Tetragonal La2Ir3CuAl4 from first principles

The starting structure is a calculated one from the Alexandria database (agm004529336).

Method
The DFT code relaxed the cell in r2SCAN, with the DFT code's soft PAW datasets, plane waves to 500 eV, Gaussian smearing of 0.1 eV. A copy was also relaxed with the hybrid HSE06, PBEsol and the machine-learned potential PET-OMat-S.

Computing times, on virtual CPUs of a shared AMD EPYC server
Method | k-points | One run
r2SCAN | 7×7×3 | 39 s on 1 CPU
PBEsol | 7×7×3 | 30 s on 1 CPU
r2SCAN+D3(BJ)+SOC | 7×7×3 | 4.3 min on 8 CPUs
HSE06 | 7×7×3 | 56 s on 4 CPUs
PET-OMat-S | n/a | under 1 s on 1 CPU
One run is the wall time to compute the 10-atom cell from scratch, at fixed geometry with those k-points, plus any analysis of its bands, orbitals and charges, which differs between methods.

r2SCAN: This metal's shear constants change too much with the k-mesh or smearing to give. HSE06 tends to make a metal's bands too wide and its moments too large, so a GGA is often nearer to measurement. The density of states is a broadened average over interpolated bands, and can be 20% or more from the value at the Fermi level itself.

Structure
Tetragonal, P-4m2 (No. 115), with a = 4.233 Å, c = 10.517 Å
Al 1c (1/2, 1/2, 1/2), 1d (0, 0, 1/2), 2g (1/2, 0, 0.1207)
Cu 1b (1/2, 1/2, 0)
La 2g (0, 1/2, 0.2481)
Ir 1a (0, 0, 0), 2g (1/2, 0, 0.3648)

Stability
At 0 K, PBEsol finds no imaginary vibration at the zone centre.

Properties
Property | r2SCAN | HSE06 | PBEsol | PET-OMat-S
Formation energy (eV/atom) | −0.802 | −0.828 | −0.693 | −0.751
Volume per atom (Å³) | 18.84 | 18.79 | 18.46 | 19.09
Bulk modulus (GPa) | 124 | 124 | 127 | 113
Density of states at E_F (states/eV per atom) | 0.69 | 0.57 | 0.74 | n/a
Highest phonon at Γ (cm⁻¹) | n/a | 343 | 353 | 332

It has no band gap in r2SCAN, and the states at the Fermi level are mainly Al p, La d and Ir d. It has none in HSE06 either.